Relaxed structures: Sr2Rh4InAs3

In Sr2Rh4InAs3, one Rh atom in 12 (site 2 of 3) was replaced by Ru, Pt or Au. All runs used one cell of 30 atoms, in which the atoms and the lattice relaxed.

Sr2Rh4InAs3 (C222), relaxed in r2SCAN:
{"group": "C222", "cell": {"a": 6.035, "b": 6.043, "c": 10.579}, "sites": [["As", "2d", 0, 0, 0.5], ["As", "4k", 0.25, 0.25, 0.8724], ["In", "2c", 0, 0.5, 0.5], ["Rh", "2a", 0, 0, 0], ["Rh", "2b", 0, 0.5, 0], ["Rh", "4k", 0.25, 0.25, 0.6437], ["Sr", "4k", 0.25, 0.25, 0.2464]]}

Sr2Rh4InAs3 (C222), relaxed in PBEsol:
{"group": "C222", "cell": {"a": 5.978, "b": 5.983, "c": 10.547}, "sites": [["As", "2d", 0, 0, 0.5], ["As", "4k", 0.25, 0.25, 0.8723], ["In", "2c", 0, 0.5, 0.5], ["Rh", "2a", 0, 0, 0], ["Rh", "2b", 0, 0.5, 0], ["Rh", "4k", 0.25, 0.25, 0.6443], ["Sr", "4k", 0.25, 0.25, 0.2468]]}

Sr2Rh4InAs3 (C222), relaxed in HSE06:
{"group": "C222", "cell": {"a": 5.995, "b": 5.998, "c": 10.58}, "sites": [["As", "2d", 0, 0, 0.5], ["As", "4k", 0.25, 0.25, 0.8728], ["In", "2c", 0, 0.5, 0.5], ["Rh", "2a", 0, 0, 0], ["Rh", "2b", 0, 0.5, 0], ["Rh", "4k", 0.25, 0.25, 0.6451], ["Sr", "4k", 0.25, 0.25, 0.2469]]}

Sr2Rh4InAs3 (C222), relaxed in HISS:
{"group": "C222", "cell": {"a": 5.966, "b": 5.967, "c": 10.565}, "sites": [["As", "2d", 0, 0, 0.5], ["As", "4k", 0.25, 0.25, 0.8727], ["In", "2c", 0, 0.5, 0.5], ["Rh", "2a", 0, 0, 0], ["Rh", "2b", 0, 0.5, 0], ["Rh", "4k", 0.25, 0.25, 0.6455], ["Sr", "4k", 0.25, 0.25, 0.2466]]}

Ru substituting for Rh (site 2 of 3) in Sr2Rh4InAs3 (C222), 1 in 12, relaxed in r2SCAN:
{"group": "C222", "cell": {"a": 6.036, "b": 18.086, "c": 10.589}, "sites": [["As", "2d", 0, 0, 0.5], ["As", "4h", 0, 0.3329, 0.5], ["As", "4k", 0.25, 0.25, 0.8748], ["As", "8l", 0.2459, 0.4187, 0.1269], ["In", "2c", 0, 0.5, 0.5], ["In", "4h", 0, 0.168, 0.5], ["Rh", "2a", 0, 0, 0], ["Rh", "4g", 0, 0.1662, 0], ["Rh", "4g", 0, 0.3339, 0], ["Rh", "4k", 0.25, 0.25, 0.647], ["Rh", "8l", 0.2492, 0.416, 0.3571], ["Ru", "2b", 0, 0.5, 0], ["Sr", "4k", 0.25, 0.25, 0.244], ["Sr", "8l", 0.2476, 0.0835, 0.7519]]}

Ru substituting for Rh (site 2 of 3) in Sr2Rh4InAs3 (C222), 1 in 12, relaxed in PBEsol:
{"group": "C222", "cell": {"a": 5.983, "b": 17.928, "c": 10.545}, "sites": [["As", "2d", 0, 0, 0.5], ["As", "4h", 0, 0.333, 0.5], ["As", "4k", 0.25, 0.25, 0.8744], ["As", "8l", 0.2464, 0.4184, 0.1269], ["In", "2c", 0, 0.5, 0.5], ["In", "4h", 0, 0.1677, 0.5], ["Rh", "2a", 0, 0, 0], ["Rh", "4g", 0, 0.1662, 0], ["Rh", "4g", 0, 0.3337, 0], ["Rh", "4k", 0.25, 0.25, 0.6468], ["Rh", "8l", 0.2494, 0.4161, 0.3563], ["Ru", "2b", 0, 0.5, 0], ["Sr", "4k", 0.25, 0.25, 0.2447], ["Sr", "8l", 0.248, 0.0834, 0.7519]]}

Ru substituting for Rh (site 2 of 3) in Sr2Rh4InAs3 (C222), 1 in 12, relaxed in HSE06:
{"group": "C222", "cell": {"a": 5.996, "b": 17.976, "c": 10.579}, "sites": [["As", "2d", 0, 0, 0.5], ["As", "4h", 0, 0.3324, 0.5], ["As", "4k", 0.25, 0.25, 0.8775], ["As", "8l", 0.2453, 0.4196, 0.127], ["In", "2c", 0, 0.5, 0.5], ["In", "4h", 0, 0.1694, 0.5], ["Rh", "2a", 0, 0, 0], ["Rh", "4g", 0, 0.1656, 0], ["Rh", "4g", 0, 0.3342, 0], ["Rh", "4k", 0.25, 0.25, 0.6517], ["Rh", "8l", 0.2498, 0.4155, 0.3569], ["Ru", "2b", 0, 0.5, 0], ["Sr", "4k", 0.25, 0.25, 0.2431], ["Sr", "8l", 0.2474, 0.0835, 0.7504]]}

Pt substituting for Rh (site 2 of 3) in Sr2Rh4InAs3 (C222), 1 in 12, relaxed in r2SCAN:
{"group": "C222", "cell": {"a": 6.085, "b": 18.12, "c": 10.557}, "sites": [["As", "2d", 0, 0, 0.5], ["As", "4h", 0, 0.3334, 0.5], ["As", "4k", 0.25, 0.25, 0.8725], ["As", "8l", 0.2437, 0.0844, 0.1297], ["In", "2c", 0, 0.5, 0.5], ["In", "4h", 0, 0.1672, 0.5], ["Pt", "2b", 0, 0.5, 0], ["Rh", "2a", 0, 0, 0], ["Rh", "4g", 0, 0.1671, 0], ["Rh", "4g", 0, 0.3333, 0], ["Rh", "4k", 0.25, 0.25, 0.6434], ["Rh", "8l", 0.2486, 0.0835, 0.3584], ["Sr", "4k", 0.25, 0.25, 0.2464], ["Sr", "8l", 0.2473, 0.4167, 0.7539]]}

Pt substituting for Rh (site 2 of 3) in Sr2Rh4InAs3 (C222), 1 in 12, relaxed in PBEsol:
{"group": "C222", "cell": {"a": 6.014, "b": 17.955, "c": 10.537}, "sites": [["As", "2d", 0, 0, 0.5], ["As", "4h", 0, 0.3333, 0.5], ["As", "4k", 0.25, 0.25, 0.8721], ["As", "8l", 0.2435, 0.0847, 0.13], ["In", "2c", 0, 0.5, 0.5], ["In", "4h", 0, 0.1671, 0.5], ["Pt", "2b", 0, 0.5, 0], ["Rh", "2a", 0, 0, 0], ["Rh", "4g", 0, 0.1673, 0], ["Rh", "4g", 0, 0.3335, 0], ["Rh", "4k", 0.25, 0.25, 0.644], ["Rh", "8l", 0.249, 0.0835, 0.3575], ["Sr", "4k", 0.25, 0.25, 0.247], ["Sr", "8l", 0.2474, 0.4167, 0.7535]]}

Pt substituting for Rh (site 2 of 3) in Sr2Rh4InAs3 (C222), 1 in 12, relaxed in HSE06:
{"group": "C222", "cell": {"a": 6.028, "b": 18.0, "c": 10.573}, "sites": [["As", "2d", 0, 0, 0.5], ["As", "4h", 0, 0.3332, 0.5], ["As", "4k", 0.25, 0.25, 0.8732], ["As", "8l", 0.2429, 0.084, 0.1304], ["In", "2c", 0, 0.5, 0.5], ["In", "4h", 0, 0.1678, 0.5], ["Pt", "2b", 0, 0.5, 0], ["Rh", "2a", 0, 0, 0], ["Rh", "4g", 0, 0.1669, 0], ["Rh", "4g", 0, 0.3335, 0], ["Rh", "4k", 0.25, 0.25, 0.6456], ["Rh", "8l", 0.2483, 0.0838, 0.3577], ["Sr", "4k", 0.25, 0.25, 0.2461], ["Sr", "8l", 0.247, 0.4166, 0.753]]}

Au substituting for Rh (site 2 of 3) in Sr2Rh4InAs3 (C222), 1 in 12, relaxed in r2SCAN:
{"group": "C222", "cell": {"a": 6.066, "b": 18.713, "c": 10.39}, "sites": [["As", "2d", 0, 0, 0.5], ["As", "4h", 0, 0.3347, 0.5], ["As", "4k", 0.25, 0.25, 0.8681], ["As", "8l", 0.2442, 0.0889, 0.1276], ["Au", "2b", 0, 0.5, 0], ["In", "2c", 0, 0.5, 0.5], ["In", "4h", 0, 0.1645, 0.5], ["Rh", "2a", 0, 0, 0], ["Rh", "4g", 0, 0.1667, 0], ["Rh", "4g", 0, 0.3241, 0], ["Rh", "4k", 0.25, 0.25, 0.6341], ["Rh", "8l", 0.2478, 0.0822, 0.3595], ["Sr", "4k", 0.25, 0.25, 0.2507], ["Sr", "8l", 0.2466, 0.4167, 0.7566]]}

Au substituting for Rh (site 2 of 3) in Sr2Rh4InAs3 (C222), 1 in 12, relaxed in PBEsol:
{"group": "C222", "cell": {"a": 6.005, "b": 18.501, "c": 10.368}, "sites": [["As", "2d", 0, 0, 0.5], ["As", "4h", 0, 0.3346, 0.5], ["As", "4k", 0.25, 0.25, 0.868], ["As", "8l", 0.2443, 0.0888, 0.1277], ["Au", "2b", 0, 0.5, 0], ["In", "2c", 0, 0.5, 0.5], ["In", "4h", 0, 0.1646, 0.5], ["Rh", "2a", 0, 0, 0], ["Rh", "4g", 0, 0.1671, 0], ["Rh", "4g", 0, 0.3252, 0], ["Rh", "4k", 0.25, 0.25, 0.6351], ["Rh", "8l", 0.2481, 0.0822, 0.3585], ["Sr", "4k", 0.25, 0.25, 0.251], ["Sr", "8l", 0.2469, 0.4166, 0.7559]]}

Au substituting for Rh (site 2 of 3) in Sr2Rh4InAs3 (C222), 1 in 12, relaxed in HSE06:
{"group": "C222", "cell": {"a": 5.992, "b": 18.769, "c": 10.359}, "sites": [["As", "2d", 0, 0, 0.5], ["As", "4h", 0, 0.3371, 0.5], ["As", "4k", 0.25, 0.25, 0.8611], ["As", "8l", 0.2472, 0.092, 0.1232], ["Au", "2b", 0, 0.5, 0], ["In", "2c", 0, 0.5, 0.5], ["In", "4h", 0, 0.1592, 0.5], ["Rh", "2a", 0, 0, 0], ["Rh", "4g", 0, 0.1692, 0], ["Rh", "4g", 0, 0.3221, 0], ["Rh", "4k", 0.25, 0.25, 0.623], ["Rh", "8l", 0.2498, 0.0801, 0.353], ["Sr", "4k", 0.25, 0.25, 0.2568], ["Sr", "8l", 0.248, 0.4165, 0.7592]]}

Au substituting for Rh (site 2 of 3) in Sr2Rh4InAs3 (C222), 1 in 12, relaxed in HISS:
{"group": "C222", "cell": {"a": 5.948, "b": 18.657, "c": 10.384}, "sites": [["As", "2d", 0, 0, 0.5], ["As", "4h", 0, 0.3386, 0.5], ["As", "4k", 0.25, 0.25, 0.8585], ["As", "8l", 0.249, 0.4063, 0.123], ["Au", "2b", 0, 0.5, 0], ["In", "2c", 0, 0.5, 0.5], ["In", "4h", 0, 0.1568, 0.5], ["Rh", "2a", 0, 0, 0], ["Rh", "4g", 0, 0.1681, 0], ["Rh", "4g", 0, 0.3208, 0], ["Rh", "4k", 0.25, 0.25, 0.6178], ["Rh", "8l", 0.249, 0.421, 0.35], ["Sr", "4k", 0.25, 0.25, 0.2591], ["Sr", "8l", 0.2499, 0.0835, 0.7607]]}
